Relaxed structures: Hf3TiPd2

In Hf3TiPd2, a fraction x of the Ti atoms was replaced by Zr. Every composition used one cell of 12 atoms with 2 of these sites, and the atoms and the lattice relaxed.

Hf3TiPd2 (P4mm), relaxed in HSE03:
{"group": "P4mm", "cell": {"a": 3.221, "c": 10.766}, "sites": [["Hf", "1a", 0, 0, 0.3285], ["Hf", "1a", 0, 0, 0], ["Hf", "1b", 0.5, 0.5, 0.5189], ["Pd", "1a", 0, 0, 0.6843], ["Pd", "1b", 0.5, 0.5, 0.1621], ["Ti", "1b", 0.5, 0.5, 0.829]]}

Hf6ZrTiPd4 (I4mm), relaxed in PBEsol:
{"group": "I4mm", "cell": {"a": 4.59, "c": 21.074}, "sites": [["Hf", "2a", 0, 0, 0.2568], ["Hf", "2a", 0, 0, 0.7584], ["Hf", "4b", 0, 0.5, 0.0042], ["Hf", "4b", 0, 0.5, 0.1641], ["Pd", "2a", 0, 0, 0.0843], ["Pd", "2a", 0, 0, 0.5824], ["Pd", "4b", 0, 0.5, 0.3376], ["Ti", "2a", 0, 0, 0.916], ["Zr", "2a", 0, 0, 0.4132]]}

Hf6ZrTiPd4 (I4mm), relaxed in HSE03:
{"group": "I4mm", "cell": {"a": 4.608, "c": 21.635}, "sites": [["Hf", "2a", 0, 0, 0.2566], ["Hf", "2a", 0, 0, 0.7587], ["Hf", "4b", 0, 0.5, 0.0039], ["Hf", "4b", 0, 0.5, 0.1643], ["Pd", "2a", 0, 0, 0.0846], ["Pd", "2a", 0, 0, 0.5817], ["Pd", "4b", 0, 0.5, 0.3376], ["Ti", "2a", 0, 0, 0.9168], ["Zr", "2a", 0, 0, 0.413]]}

Hf6ZrTiPd4 (I4mm), relaxed in HSE06:
{"group": "I4mm", "cell": {"a": 4.601, "c": 21.669}, "sites": [["Hf", "2a", 0, 0, 0.2565], ["Hf", "2a", 0, 0, 0.7586], ["Hf", "4b", 0, 0.5, 0.0038], ["Hf", "4b", 0, 0.5, 0.1644], ["Pd", "2a", 0, 0, 0.0847], ["Pd", "2a", 0, 0, 0.5816], ["Pd", "4b", 0, 0.5, 0.3376], ["Ti", "2a", 0, 0, 0.9169], ["Zr", "2a", 0, 0, 0.4131]]}

Hf3ZrPd2 (P4mm), relaxed in HSE03:
{"group": "P4mm", "cell": {"a": 3.287, "c": 10.902}, "sites": [["Hf", "1a", 0, 0, 0.5121], ["Hf", "1b", 0.5, 0.5, 0.0149], ["Hf", "1b", 0.5, 0.5, 0.3289], ["Pd", "1a", 0, 0, 0.1701], ["Pd", "1b", 0.5, 0.5, 0.6671], ["Zr", "1a", 0, 0, 0.8298]]}

Hf3ZrPd2 (P4mm), relaxed in HSE06:
{"group": "P4mm", "cell": {"a": 3.283, "c": 10.915}, "sites": [["Hf", "1a", 0, 0, 0.0147], ["Hf", "1a", 0, 0, 0.329], ["Hf", "1b", 0.5, 0.5, 0.5119], ["Pd", "1a", 0, 0, 0.6671], ["Pd", "1b", 0.5, 0.5, 0.1701], ["Zr", "1b", 0.5, 0.5, 0.83]]}
